Relaxed structures: MoSi2

The outermost plane of Si on both faces of a (101) film of MoSi2 was replaced by Al, Ge or As. The film has 12 atoms in its cell. They relaxed, at the in-plane lattice that an earlier step gave it.

A (101) film of MoSi2, about 12 Å thick, relaxed in PBEsol (Quantum ESPRESSO):
12
Lattice="3.1901 0 0 -1.595 4.2234 0 0 0 23.8409" pbc="T T F"
Si 0 3.717 6.659
Mo 0 1.26 7.56
Si 1.595 3.021 8.458
Si 1.595 0.615 9.44
Mo 0 2.417 10.46
Si 1.595 4.216 11.429
Si 1.595 1.809 12.412
Mo 0 3.608 13.381
Si 0 1.186 14.401
Si 1.595 3.003 15.383
Mo 1.595 0.541 16.281
Si 0 2.307 17.181

A (101) film of MoSi2, about 12 Å thick, relaxed in r2SCAN (our DFT code):
12
Lattice="3.1901 0 0 -1.595 4.2234 0 0 0 23.8409" pbc="T T F"
Si 0 3.704 6.646
Mo 0 1.245 7.54
Si 1.595 3.009 8.445
Si 1.595 0.607 9.427
Mo 0 2.412 10.453
Si 1.595 4.214 11.429
Si 1.595 1.811 12.412
Mo 0 3.612 13.388
Si 0 1.194 14.414
Si 1.595 3.015 15.396
Mo 1.595 0.556 16.3
Si 0 2.32 17.195

A (101) film of MoSi2, about 12 Å thick, with Al for the outermost Si, relaxed in PBEsol (Quantum ESPRESSO):
12
Lattice="3.1901 0 0 -1.595 4.2234 0 0 0 23.5258" pbc="T T F"
Al 0 3.73 6.328
Mo 0 1.285 7.424
Si 1.595 3.034 8.273
Si 1.595 0.614 9.28
Mo 0 2.42 10.307
Si 1.595 4.22 11.272
Si 1.595 1.804 12.253
Mo 0 3.604 13.219
Si 0 1.187 14.246
Si 1.595 2.99 15.253
Mo 1.595 0.516 16.102
Al 0 2.294 17.197

A (101) film of MoSi2, about 12 Å thick, with Al for the outermost Si, relaxed in r2SCAN (our DFT code):
12
Lattice="3.1901 0 0 -1.595 4.2234 0 0 0 23.5258" pbc="T T F"
Al 0 3.716 6.328
Mo 0 1.271 7.398
Si 1.595 3.018 8.253
Si 1.595 0.603 9.266
Mo 0 2.414 10.298
Si 1.595 4.218 11.272
Si 1.595 1.806 12.254
Mo 0 3.61 13.227
Si 0 1.198 14.259
Si 1.595 3.007 15.273
Mo 1.595 0.529 16.127
Al 0 2.308 17.198

A (101) film of MoSi2, about 12 Å thick, with Ge for the outermost Si, relaxed in PBEsol (Quantum ESPRESSO):
12
Lattice="3.1901 0 0 -1.595 4.2234 0 0 0 23.5258" pbc="T T F"
Ge 0 3.693 6.353
Mo 0 1.262 7.408
Si 1.595 3.028 8.298
Si 1.595 0.618 9.276
Mo 0 2.42 10.306
Si 1.595 4.218 11.267
Si 1.595 1.806 12.259
Mo 0 3.604 13.22
Si 0 1.183 14.249
Si 1.595 2.996 15.228
Mo 1.595 0.538 16.118
Ge 0 2.331 17.172

A (101) film of MoSi2, about 12 Å thick, with Ge for the outermost Si, relaxed in r2SCAN (our DFT code):
12
Lattice="3.1901 0 0 -1.595 4.2234 0 0 0 23.5258" pbc="T T F"
Ge 0 3.676 6.329
Mo 0 1.245 7.388
Si 1.595 3.015 8.281
Si 1.595 0.609 9.262
Mo 0 2.415 10.298
Si 1.595 4.216 11.266
Si 1.595 1.808 12.259
Mo 0 3.609 13.228
Si 0 1.192 14.263
Si 1.595 3.01 15.244
Mo 1.595 0.555 16.138
Ge 0 2.348 17.196

A (101) film of MoSi2, about 12 Å thick, with As for the outermost Si, relaxed in PBEsol (Quantum ESPRESSO):
12
Lattice="3.1901 0 0 -1.595 4.2234 0 0 0 23.5258" pbc="T T F"
As 0 3.7 6.332
Mo 0 1.225 7.404
Si 1.595 3.043 8.325
Si 1.595 0.621 9.291
Mo 0 2.415 10.297
Si 1.595 4.213 11.275
Si 1.595 1.811 12.251
Mo 0 3.609 13.229
Si 0 1.18 14.235
Si 1.595 2.981 15.201
Mo 1.595 0.576 16.122
As 0 2.324 17.194

A (101) film of MoSi2, about 12 Å thick, with As for the outermost Si, relaxed in r2SCAN (our DFT code):
12
Lattice="3.1901 0 0 -1.595 4.2234 0 0 0 23.5258" pbc="T T F"
As 0 3.686 6.312
Mo 0 1.204 7.385
Si 1.595 3.03 8.313
Si 1.595 0.614 9.276
Mo 0 2.41 10.289
Si 1.595 4.209 11.275
Si 1.595 1.816 12.251
Mo 0 3.614 13.237
Si 0 1.187 14.25
Si 1.595 2.994 15.213
Mo 1.595 0.596 16.141
As 0 2.338 17.214
